Crystal record: Zr2Co2Al (Immm)

The starting structure is a calculated one from the Open Quantum Materials Database.

Method
r2SCAN: meta-GGA DFT (our DFT code), gave the structure
HSE06: hybrid DFT (our DFT code), at the r2SCAN geometry
PBEsol: plane-wave DFT (our DFT code), relaxed for itself
SevenNet-l3i5: machine-learned potential, relaxed for itself

Computing times, on virtual CPUs of a shared AMD EPYC server
Method | k-points | One run
r2SCAN (our DFT code) | 11×11×11 | 79 s on 1 CPU
r2SCAN (VASP) | 11×11×11 | not given
PBEsol (our DFT code) | 11×11×11 | 53 s on 1 CPU
r2SCAN (our DFT code, second run) | 11×11×11 | 41 s on 1 CPU
OFR2 (VASP) | 11×11×11 | not given
HSE06 (our DFT code) | 10×10×10 | 40 s on 8 CPUs
HSE12s (our DFT code) | 10×10×10 | 37 s on 8 CPUs
SevenNet-l3i5 | n/a | under 1 s on 1 CPU
PBEsol+DMFT (w2dynamics) | 10×10×10 | not given
One run is the wall time to compute the 5-atom cell from scratch, at fixed geometry with those k-points, plus any analysis of its bands, orbitals and charges, which differs between methods. DMFT's k-points and times are for primitive cells, which can have fewer atoms, and one run covers its bands and all the iterations of its loop.

The properties listed below are for a state with no moment on Co. HSE06 tends to make a metal's bands too wide and its moments too large, so a GGA is often nearer to measurement. The density of states is a broadened average over interpolated bands, and can be 20% or more from the value at the Fermi level itself.

Structure
The crystal is orthorhombic (Immm). Its primitive cell in POSCAR format:
Zr2Co2Al
1.0
-2.0138 2.6155 3.7589
2.0138 -2.6155 3.7589
2.0138 2.6155 -3.7589
Al Co Zr
1 2 2
Direct
0 0.5 0.5
0.2686 0 0.2686
0.7314 0 0.7314
0.2965 0.2965 0
0.7035 0.7035 0

Stability
At 0 K, PBEsol finds no imaginary vibration at the zone centre.

Properties
Property | Method and value
Formation energy (eV/atom) | r2SCAN gives −0.395, PBEsol gives −0.495, SevenNet-l3i5 gives −0.500
Volume per atom (Å³) | r2SCAN gives 15.84, PBEsol gives 15.52, SevenNet-l3i5 gives 16.21
Bulk modulus (GPa) | PBEsol gives 158, SevenNet-l3i5 gives 132
Density of states at E_F (states/eV per atom) | r2SCAN gives 0.86, HSE06 gives 0.58, PBEsol gives 0.95
Shear modulus (GPa) | PBEsol gives 48, SevenNet-l3i5 gives 22
Debye temperature from elasticity (K) | PBEsol gives 353, SevenNet-l3i5 gives 244
Highest phonon at Γ (cm⁻¹) | PBEsol gives 372, SevenNet-l3i5 gives 309

It has no band gap in r2SCAN, and the states at the Fermi level are mainly Zr d and Co d. It has none in HSE06 or HSE12s either. Dynamical mean-field theory (PBEsol+DMFT in w2dynamics; U = 7.3 eV and J = 0.88 eV on Co d) describes the paramagnet at 600 K. Such results depend on U and J. The paramagnet is a Fermi liquid. It has a mass enhancement of 1.2 and no large unscreened d moment.